Sr2PdPtAs2 (Pc)

Sr2PdPtAs2 was modelled from SrPtAs (I41md) by replacing 50% of the Pt by Pd in an ordered pattern.

How was it computed?
Our DFT code relaxed the cell in r2SCAN, with our DFT code's soft PAW datasets, plane waves to 500 eV, Gaussian smearing of 0.1 eV. A copy was also relaxed with the hybrid HSE06 (our DFT code), PBEsol (our DFT code) and the machine-learned potential MACE-MPA-0.

Computing times, on virtual CPUs of a shared AMD EPYC server
Method | k-points | One run
r2SCAN (our DFT code) | 5×5×5 | 3.7 min on 1 CPU
PBEsol (our DFT code) | 5×5×5 | 2.3 min on 1 CPU
rSCAN (VASP) | 5×5×5 | not given
mBEEF (VASP) | 5×5×5 | not given
HSE06 (our DFT code) | 5×5×5 | 2.4 min on 8 CPUs
MACE-MPA-0 | n/a | under 1 s on 1 CPU
PBEsol+DMFT (w2dynamics) | 6×6×4 | not given
One run is the wall time to compute the 12-atom cell from scratch, at fixed geometry with those k-points, plus any analysis of its bands, orbitals and charges, which differs between methods. DMFT's k-points and times are for primitive cells, which can have fewer atoms, and one run covers its bands and all the iterations of its loop.

HSE06 tends to make a metal's bands too wide and its moments too large, so a GGA is often nearer to measurement. The density of states is a broadened average over interpolated bands, and can be 20% or more from the value at the Fermi level itself.

Where are the atoms?
The crystal is monoclinic (Pc). Its primitive cell in fractional coordinates:
a, b, c = 6.105, 6.104, 8.099 Å; α, β, γ = 112.19°, 90°, 90°
As 0.4975 0.0829 0.1623
As 0.002 0.5804 0.1647
As 0.748 0.0804 0.6647
As 0.2525 0.5829 0.6623
Sr 0.999 0 0.0004
Sr 0.5009 0.5005 0.0005
Sr 0.751 0.5 0.5004
Sr 0.2491 0.0005 0.5005
Pd 0.0017 0.4159 0.8314
Pd 0.7483 0.9159 0.3314
Pt 0.4984 0.9164 0.8327
Pt 0.2516 0.4164 0.3327

What does the calculation predict?
Property | r2SCAN | HSE06 | PBEsol | MACE-MPA-0
Formation energy (eV/atom) | −1.134 | −1.127 | −0.999 | −1.000
Volume per atom (Å³) | 23.29 | 23.26 | 22.68 | 23.92
Bulk modulus (GPa) | n/a | n/a | 82 | 64
Density of states within 0.4 eV of E_F (states/eV per atom) | 0.40 | 0.34 | 0.42 | n/a
Shear modulus (GPa) | n/a | n/a | 35 | 28
Debye temperature from elasticity (K) | n/a | n/a | 252 | 227

It has no band gap in r2SCAN. It has none in HSE06 either. Dynamical mean-field theory (PBEsol+DMFT in w2dynamics; U = 5.1 eV and J = 0.7 eV on Pd d; a static U of 2 eV on As p) describes the paramagnet at 600 K. Such results depend on U and J, and some true Mott insulators stay metals. The paramagnet is a Fermi liquid. It has a mass enhancement of 1.0 and no large unscreened d moment.

What is known of its stability?
At 0 K, r2SCAN finds no imaginary vibration at the zone centre.